Tetragonal FePd6Sb from first principles

FePd6Sb was modelled from FeNi6Sb (P4/mmm; itself made from Ni3Fe by substitution) by replacing Ni by Pd.

We optimised the atoms and lattice with plane-wave PBEsol in VASP, keeping the symmetry. We then ran r2SCAN (VASP) and LDA (GPAW) on the result. For comparison we relaxed it with the machine-learned potential PET-OMat-S.

Computing times, on virtual CPUs of a shared Intel Xeon server
Method | k-points | One run
PBEsol (VASP) | 10×10×5 | not given
LDA (GPAW) | 10×10×5 | 5.9 min on 8 CPUs
r2SCAN (VASP) | 10×10×5 | not given
PET-OMat-S | n/a | under 1 s on 1 CPU
One run is the wall time to compute the 8-atom cell from scratch, at fixed geometry with those k-points, plus any analysis of its bands, orbitals and charges, which differs between methods.

The density of states is a broadened average over interpolated bands, and can be 20% or more from the value at the Fermi level itself. Bulk FePd6Sb was computed with parallel spins. At its relaxed geometry under PBEsol, one antiparallel start ends within 15 meV per magnetic atom, so the true order is left open.

{"space_group": "P4/mmm (No. 123)", "abc_angstrom": [3.917, 3.917, 7.787], "angles": [90, 90, 90], "sites": [["Fe", "1b", 0, 0, 0.5], ["Pd", "1c", 0.5, 0.5, 0], ["Pd", "4i", 0, 0.5, 0.2612], ["Pd", "1d", 0.5, 0.5, 0.5], ["Sb", "1a", 0, 0, 0]]}

Property | Method and value
Formation energy (eV/atom) | PBEsol gives −0.239, PET-OMat-S gives −0.242
Spin moment per atom (μB) | PBEsol gives 0.57, r2SCAN gives 0.59, LDA gives 0.56
Volume per atom (Å³) | PBEsol gives 14.94, PET-OMat-S gives 15.66
Bulk modulus (GPa) | PET-OMat-S gives 149
Density of states at E_F (states/eV per atom) | PBEsol gives 0.70, r2SCAN gives 0.53, LDA gives 0.76

It has no band gap in PBEsol, and the states at the Fermi level are mainly Pd d and Fe d.

At 0 K, PET-OMat-S finds a vibration that is very soft or unstable.